Relaxed structures: Ti4MoCu3

In Ti4MoCu3, every Mo atom was replaced by Nb, Ta or W. Each began in the structure of Ti4MoCu3, and the atoms and the lattice relaxed within its symmetry.

Ti4MoCu3 (P4/mmm), spin-polarized, relaxed in HSE06 (doubtful):
{"group": "P4/mmm", "cell": {"a": 3.128, "c": 12.296}, "sites": [["Cu", "1d", 0.5, 0.5, 0.5], ["Cu", "2h", 0.5, 0.5, 0.2454], ["Mo", "1c", 0.5, 0.5, 0], ["Ti", "2g", 0, 0, 0.1212], ["Ti", "2g", 0, 0, 0.378]]}

Ti4NbCu3 (P4/mmm), spin-polarized, unstable to distortion according to a learned potential, relaxed in HSE06 (doubtful):
{"group": "P4/mmm", "cell": {"a": 3.093, "c": 12.882}, "sites": [["Cu", "1d", 0.5, 0.5, 0.5], ["Cu", "2h", 0.5, 0.5, 0.2537], ["Nb", "1c", 0.5, 0.5, 0], ["Ti", "2g", 0, 0, 0.1392], ["Ti", "2g", 0, 0, 0.3821]]}

Ti4TaCu3 (P4/mmm), relaxed in r2SCAN:
{"group": "P4/mmm", "cell": {"a": 2.807, "c": 15.289}, "sites": [["Cu", "1d", 0.5, 0.5, 0.5], ["Cu", "2h", 0.5, 0.5, 0.2635], ["Ta", "1c", 0.5, 0.5, 0], ["Ti", "2g", 0, 0, 0.1433], ["Ti", "2g", 0, 0, 0.3818]]}

Ti4TaCu3 (P4/mmm), relaxed in HSE06:
{"group": "P4/mmm", "cell": {"a": 2.816, "c": 15.403}, "sites": [["Cu", "1d", 0.5, 0.5, 0.5], ["Cu", "2h", 0.5, 0.5, 0.262], ["Ta", "1c", 0.5, 0.5, 0], ["Ti", "2g", 0, 0, 0.1395], ["Ti", "2g", 0, 0, 0.3807]]}

Ti4WCu3 (P4/mmm), spin-polarized, relaxed in HSE06 (doubtful):
{"group": "P4/mmm", "cell": {"a": 3.123, "c": 12.411}, "sites": [["Cu", "1d", 0.5, 0.5, 0.5], ["Cu", "2h", 0.5, 0.5, 0.2456], ["Ti", "2g", 0, 0, 0.1232], ["Ti", "2g", 0, 0, 0.3785], ["W", "1c", 0.5, 0.5, 0]]}
